CdZn2Se2Te (Cmc21)

This crystal was built from CdHg2Se2Te (Cmc21) by replacing Hg by Zn.

r2SCAN: meta-GGA DFT (our DFT code), gave the structure
HSE06: hybrid DFT (VASP), at the r2SCAN geometry

Computing times, on virtual CPUs of a shared AMD EPYC server
Method | k-points | One run
r2SCAN (our DFT code) | 4×4×3 | 1.9 min on 1 CPU
MVS (VASP) | 4×4×3 | not given
HSE06 (VASP) | 2×2×2 | not given
SOGGA11-X (VASP) | 2×2×2 | not given
One run is the wall time to compute the 12-atom cell from scratch, at fixed geometry with those k-points, plus any analysis of its bands, orbitals and charges, which differs between methods.

Spin-orbit coupling is left out of the properties listed below, though the crystal holds Te. For the thermal conductivity, force constants were fitted to randomly displaced supercells, with k-meshes of their own, for the phonons' Boltzmann equation with three-phonon, four-phonon and isotope scattering. The crystal is perfect, ordered and at its 0 K volume, and conduction and scattering by electrons are left out. With r2SCAN or PBEsol, half of about 90 measured crystals came within a fifth and nine in ten within a factor of 2, not counting the softest and most anharmonic, for which no value is given. A random alloy can conduct several times less than an ordered one, and tens of times less if its masses differ widely. A learned potential lacks long-range dipole forces, and is typically 10 to 25% from DFT.

Method | Band gap (eV) | Formation energy (eV/atom) | Volume per atom (Å³) | Mean lattice thermal conductivity at 300 K (W/(m K))
r2SCAN | 1.53 | −0.720 | 26.44 | 5.52
HSE06 | 2.00 | n/a | n/a | n/a

In r2SCAN the gap is direct; the valence edge is mainly Se p and Te p. SOGGA11-X typically makes a semiconductor's gap 1.6 eV too wide. The hybrid SOGGA11-X in the program VASP disagrees on the band gap, giving 3.74 eV. Local-orbital LDA in the program CP2K disagrees on the band gap, giving 0.76 eV.

At 0 K, r2SCAN finds no imaginary vibration at the zone centre.

data_CdZn2Se2Te
_symmetry_space_group_name_H-M 'Cmc21'
_symmetry_Int_Tables_number 36
_cell_length_a 12.748
_cell_length_b 7.261
_cell_length_c 6.856
_cell_angle_alpha 90
_cell_angle_beta 90
_cell_angle_gamma 90
loop_
_atom_site_label
_atom_site_fract_x
_atom_site_fract_y
_atom_site_fract_z
Se1 0.3203 0.3432 0.3603
Cd1 0 0.6879 0.4732
Te1 0 0.3077 0.3846
Zn1 0.1781 0.1556 0.4995